Computed properties of TaRu4 (I4/m)

TaRu4 was modelled from TaNi4 (I4/m) by replacing Ni by Ru.

How was it computed?
We optimised the atoms and lattice with plane-wave r2SCAN in VASP, keeping the symmetry. We then ran RPA@r2SCAN (VASP) on the result. For comparison we relaxed it with the machine-learned potential MACE-MPA-0.

Computing times, on virtual CPUs of a shared Intel Xeon server
Method | k-points | One run
r2SCAN (VASP) | 13×13×13 | not given
RPA@r2SCAN (VASP) | n/a | not given
MACE-MPA-0 | n/a | under 1 s on 1 CPU
PBEsol+DMFT (w2dynamics) | 12×12×12 | 10 min on 8 CPUs
One run is the wall time to compute the 5-atom cell from scratch, at fixed geometry with those k-points, plus any analysis of its bands, orbitals and charges, which differs between methods. The RPA's time for a cell covers about twenty starts of its program, on the primitive cell and several k-meshes, which count as one run. DMFT's k-points and times are for primitive cells, which can have fewer atoms, and one run covers its bands and all the iterations of its loop.

The RPA's numerical error is about 5 meV per atom in a crystal with a clear gap and 15 in one without, or at times three times that, so it doesn't resolve smaller differences. The density of states is a broadened average over interpolated bands, and can be 20% or more from the value at the Fermi level itself.

Where are the atoms?
The crystal is tetragonal (I4/m). Its primitive cell in POSCAR format:
TaRu4
1.0
-3.0685 3.0685 1.9221
3.0685 -3.0685 1.9221
3.0685 3.0685 -1.9221
Ru Ta
4 1
Direct
0.1892 0.4041 0.5934
0.8108 0.5959 0.4066
0.5959 0.1892 0.7851
0.4041 0.8108 0.2149
0 0 0

What does the calculation predict?
Formation energy (eV/atom): r2SCAN gives −0.092, RPA@r2SCAN gives −0.084, MACE-MPA-0 gives −0.076
Volume per atom (Å³): r2SCAN gives 14.48, MACE-MPA-0 gives 14.70
Bulk modulus (GPa): MACE-MPA-0 gives 264
Density of states at E_F (states/eV per atom): r2SCAN gives 0.93

It has no band gap in r2SCAN, and the states at the Fermi level are mainly Ru d. Dynamical mean-field theory (PBEsol+DMFT in w2dynamics; U = 4.7 eV and J = 0.62 eV on Ru d) describes the paramagnet at 600 K. Such results depend on U and J. The paramagnet is a Fermi liquid. It has a mass enhancement of 1.2 and no large unscreened d moment.

What is known of its stability?
At 0 K, MACE-MPA-0 finds no imaginary vibration in a supercell of 40 atoms.